Relaxed structures: Na2FBr

Biaxial strain was applied to Na2FBr in the (100) plane. Positive strain is tensile. Indices refer to the conventional cell of the ordered crystal (Pmmn). The atoms and the rest of the lattice relaxed, so that the only stress is the imposed one.

Na2FBr (Pmmn), -0.8% biaxial strain in the (100) plane, relaxed in PBE (GPAW):
{"group": "Pmmn", "origin": 2, "cell": {"a": 3.695, "b": 5.638, "c": 7.687}, "sites": [["Br", "2b", 0.25, 0.75, 0.3613], ["F", "2b", 0.25, 0.75, 0.89], ["Na", "2a", 0.25, 0.25, 0.3277], ["Na", "2a", 0.25, 0.25, 0.9231]]}

Na2FBr (Pmmn), -1.6% biaxial strain in the (100) plane, relaxed in PBE (GPAW):
{"group": "Pmmn", "origin": 2, "cell": {"a": 3.71, "b": 5.592, "c": 7.625}, "sites": [["Br", "2b", 0.25, 0.75, 0.3619], ["F", "2b", 0.25, 0.75, 0.89], ["Na", "2a", 0.25, 0.25, 0.3276], ["Na", "2a", 0.25, 0.25, 0.9227]]}

Na2FBr (Pmmn), -2.4% biaxial strain in the (100) plane, relaxed in PBE (GPAW):
{"group": "Pmmn", "origin": 2, "cell": {"a": 3.725, "b": 5.547, "c": 7.563}, "sites": [["Br", "2b", 0.25, 0.75, 0.3626], ["F", "2b", 0.25, 0.75, 0.8903], ["Na", "2a", 0.25, 0.25, 0.3275], ["Na", "2a", 0.25, 0.25, 0.9221]]}

Na2FBr (Pmmn), -2.4% biaxial strain in the (100) plane, other dimensions held, relaxed in PBE (GPAW):
{"group": "Pmmn", "origin": 2, "cell": {"a": 3.681, "b": 5.547, "c": 7.563}, "sites": [["Br", "2b", 0.25, 0.75, 0.3629], ["F", "2b", 0.25, 0.75, 0.8898], ["Na", "2a", 0.25, 0.25, 0.3269], ["Na", "2a", 0.25, 0.25, 0.9222]]}
